Relaxed structures: Sc5Ga3N8

The Sc and Ga atoms of Sc5Ga3N8 were arranged in different patterns on the sites that they share. All patterns used one cell of 16 atoms with 8 of these sites, and the atoms and the lattice relaxed.

Sc5Ga3N8 (P2/m), relaxed in PBEsol (VASP):
{"group": "P2/m", "cell": {"a": 5.336, "b": 6.235, "c": 5.404, "beta": 109.84}, "sites": [["Ga", "1e", 0.5, 0.5, 0], ["Ga", "2l", 0.5, 0.2512, 0.5], ["N", "2m", 0.2544, 0, 0.2545], ["N", "2n", 0.2647, 0.5, 0.2537], ["N", "4o", 0.2514, 0.2524, 0.7507], ["Sc", "1c", 0, 0, 0.5], ["Sc", "1d", 0.5, 0, 0], ["Sc", "1f", 0, 0.5, 0.5], ["Sc", "2i", 0, 0.2515, 0]]}

Sc5Ga3N8 (P2/m), relaxed in r2SCAN (VASP):
{"group": "P2/m", "cell": {"a": 5.367, "b": 6.265, "c": 5.429, "beta": 109.77}, "sites": [["Ga", "1e", 0.5, 0.5, 0], ["Ga", "2l", 0.5, 0.2518, 0.5], ["N", "2m", 0.2551, 0, 0.2557], ["N", "2n", 0.2656, 0.5, 0.2537], ["N", "4o", 0.2529, 0.2532, 0.7506], ["Sc", "1c", 0, 0, 0.5], ["Sc", "1d", 0.5, 0, 0], ["Sc", "1f", 0, 0.5, 0.5], ["Sc", "2i", 0, 0.2518, 0]]}

Sc5Ga3N8 (Cmmm), relaxed in PBEsol (VASP):
{"group": "Cmmm", "cell": {"a": 6.192, "b": 8.886, "c": 6.192}, "sites": [["Ga", "2b", 0, 0.5, 0], ["Ga", "2c", 0, 0.5, 0.5], ["Ga", "2d", 0, 0, 0.5], ["N", "4i", 0, 0.246, 0], ["N", "4j", 0, 0.2395, 0.5], ["N", "8o", 0.2392, 0.5, 0.2545], ["Sc", "2a", 0, 0, 0], ["Sc", "8m", 0.25, 0.25, 0.2525]]}

Sc5Ga3N8 (Cmmm), relaxed in r2SCAN (VASP):
{"group": "Cmmm", "cell": {"a": 6.231, "b": 8.919, "c": 6.228}, "sites": [["Ga", "2b", 0, 0.5, 0], ["Ga", "2c", 0, 0.5, 0.5], ["Ga", "2d", 0, 0, 0.5], ["N", "4i", 0, 0.2472, 0], ["N", "4j", 0, 0.239, 0.5], ["N", "8o", 0.2389, 0.5, 0.255], ["Sc", "2a", 0, 0, 0], ["Sc", "8m", 0.25, 0.25, 0.2528]]}

Sc5Ga3N8 (C222), relaxed in PBEsol (VASP):
{"group": "C222", "cell": {"a": 6.271, "b": 8.642, "c": 6.272}, "sites": [["Ga", "2d", 0, 0, 0.5], ["Ga", "4k", 0.25, 0.25, 0.7527], ["N", "4g", 0, 0.2497, 0], ["N", "4h", 0, 0.2432, 0.5], ["N", "8l", 0.2499, 0.0051, 0.7482], ["Sc", "2a", 0, 0, 0], ["Sc", "2b", 0, 0.5, 0], ["Sc", "2c", 0, 0.5, 0.5], ["Sc", "4k", 0.25, 0.25, 0.2535]]}

Sc5Ga3N8 (Cmm2), relaxed in PBEsol (VASP):
{"group": "Cmm2", "cell": {"a": 6.219, "b": 8.833, "c": 6.165}, "sites": [["Ga", "2b", 0, 0.5, 0.2455], ["Ga", "4c", 0.25, 0.25, 0.9969], ["N", "4d", 0.2467, 0.5, 0.0047], ["N", "4d", 0.2496, 0, 0.4998], ["N", "4e", 0, 0.2499, 0.7512], ["N", "4e", 0, 0.2545, 0.2354], ["Sc", "2a", 0, 0, 0.2442], ["Sc", "2a", 0, 0, 0.7528], ["Sc", "2b", 0, 0.5, 0.7564], ["Sc", "4c", 0.25, 0.25, 0.4948]]}

Sc5Ga3N8 (Cmm2), relaxed in r2SCAN (VASP):
{"group": "Cmm2", "cell": {"a": 6.247, "b": 8.884, "c": 6.2}, "sites": [["Ga", "2a", 0, 0, 0.7557], ["Ga", "4c", 0.25, 0.25, 0.0026], ["N", "4d", 0.2461, 0, 0.995], ["N", "4d", 0.2497, 0, 0.5016], ["N", "4e", 0, 0.245, 0.7653], ["N", "4e", 0, 0.2503, 0.2467], ["Sc", "2a", 0, 0, 0.2434], ["Sc", "2b", 0, 0.5, 0.2468], ["Sc", "2b", 0, 0.5, 0.7563], ["Sc", "4c", 0.25, 0.25, 0.5056]]}
